Relaxed structures: Sr2HfTiO6

In Sr2HfTiO6, a fraction x of the Sr atoms was replaced by Pb. Every composition used one cell of 10 atoms with 2 of these sites, and the atoms and the lattice relaxed.

Sr2HfTiO6 (P4/mmm), unstable to distortion according to a learned potential, relaxed in PBEsol (Quantum ESPRESSO):
{"group": "P4/mmm", "cell": {"a": 5.631, "c": 4.012}, "sites": [["Hf", "1a", 0, 0, 0], ["O", "1b", 0, 0, 0.5], ["O", "1d", 0.5, 0.5, 0.5], ["O", "4j", 0.2568, 0.2568, 0], ["Sr", "2e", 0, 0.5, 0.5], ["Ti", "1c", 0.5, 0.5, 0]]}
